Ti5S2Se8 (C2/m)

This crystal was built from Sn5S2Se8 (C2/m; itself made from SnSe2 by substitution) by replacing Sn by Ti.

How was it computed?
The geometry is from r2SCAN+rVV10 (VASP, 500 eV cutoff) under symmetry constraints. Values from rev-vdW-DF2 (VASP) follow a separate relaxation.

Computing times, on virtual CPUs of a shared Intel Xeon server
Method | k-points | One run
r2SCAN+rVV10 (VASP) | 9×9×2 | 4 min on 16 CPUs
rev-vdW-DF2 (VASP) | 9×9×2 | 3.9 min on 12 CPUs
One run is the wall time to compute the 15-atom cell from scratch, at fixed geometry with those k-points, plus any analysis of its bands, orbitals and charges, which differs between methods.

The formation energy's elemental references include the S8 molecule. The density of states is a broadened average over interpolated bands, and can be 20% or more from the value at the Fermi level itself.

What does the calculation predict?
Formation energy (eV/atom): r2SCAN+rVV10 gives −1.364, rev-vdW-DF2 gives −1.216
Volume per atom (Å³): r2SCAN+rVV10 gives 21.63, rev-vdW-DF2 gives 20.98
Density of states within 0.4 eV of E_F (states/eV per atom): r2SCAN+rVV10 gives 0.27, rev-vdW-DF2 gives 0.36

It has no band gap in r2SCAN+rVV10, and the states at the Fermi level are mainly Ti d and Se p.

Where are the atoms?
The crystal is monoclinic (C2/m). Its primitive cell in extended XYZ format, in Å:
15
Lattice="0 -3.5144 0 -6.7978 1.7572 -0.0407 0.2006 0 -13.581" pbc="T T T"
S -1.48 -1.757 -13.332
S -5.118 0 -0.29
Se -3.025 0 -10.712
Se -6.15 -1.757 -11.123
Se -4.43 -1.757 -7.953
Se -0.778 -1.757 -8.406
Se -5.819 0 -5.216
Se -2.167 0 -5.668
Se -0.447 0 -2.499
Se -3.572 -1.757 -2.91
Ti -5.396 0 -2.672
Ti 0 0 0
Ti -1.201 -1.757 -10.949
Ti -2.6 0 -8.186
Ti -3.997 -1.757 -5.435